Tetragonal NbTa2TiC4 from first principles

This crystal was built from ZrTa2TiC4 (I-4m2; itself made from TaC by substitution) by replacing Zr by Nb.

PBEsol: plane-wave DFT, gave the structure
PET-OMat-S: machine-learned potential, relaxed for itself
r2SCAN: meta-GGA DFT, relaxed for itself

Computing times, on virtual CPUs of a shared Intel Xeon (Granite Rapids) server
Method | k-points | One run
PBEsol | 12×12×12 | 2 min on 1 CPU
r2SCAN | 12×12×12 | 1.8 min on 4 CPUs
PET-OMat-S | n/a | under 1 s on 1 CPU
One run is the wall time to compute the 8-atom cell from scratch, at fixed geometry with those k-points, plus any analysis of its bands, orbitals and charges, which differs between methods.

The formation energy's elemental references include diamond-cubic C. The resistivity is only the part that phonons cause in a perfect, ordered crystal, by the Boltzmann equation with harmonic phonons and no thermal expansion. In tests, half of 39 compounds measured 1.2 to 2 times PBEsol's, in part from their defects. A third measured more, carbides often several times as much, and a few somewhat less. Spin-orbit coupling is left out, and can matter with Ta: in tests with Ta, W, Re, Ir and Pt, leaving it out put the resistivity 4 to 36% low. The mean over directions is the inverse of the mean conductivity, and is near a polycrystal's value.

Property | Method and value
Formation energy (eV/atom) | PBEsol gives −0.775, PET-OMat-S gives −0.710, r2SCAN gives −0.849
Volume per atom (Å³) | PBEsol gives 10.72, PET-OMat-S gives 11.06, r2SCAN gives 10.92
Resistivity from phonons at 300 K (mean over directions), in μΩ cm | PBEsol gives 16.2
Bulk modulus (GPa) | PBEsol gives 321, PET-OMat-S gives 295

It has no band gap in PBEsol.

At 0 K, PBEsol finds no imaginary vibration in a supercell of 216 atoms.

data_NbTa2TiC4
_symmetry_space_group_name_H-M 'I-4m2'
_symmetry_Int_Tables_number 119
_cell_length_a 4.41
_cell_length_b 4.41
_cell_length_c 8.819
_cell_angle_alpha 90
_cell_angle_beta 90
_cell_angle_gamma 90
loop_
_atom_site_label
_atom_site_fract_x
_atom_site_fract_y
_atom_site_fract_z
C1 0 0 0.2515
C2 0.5 0 0.0027
Ti1 0.5 0 0.25
Nb1 0 0 0
Ta1 0 0 0.5
Ta2 0 0.5 0.25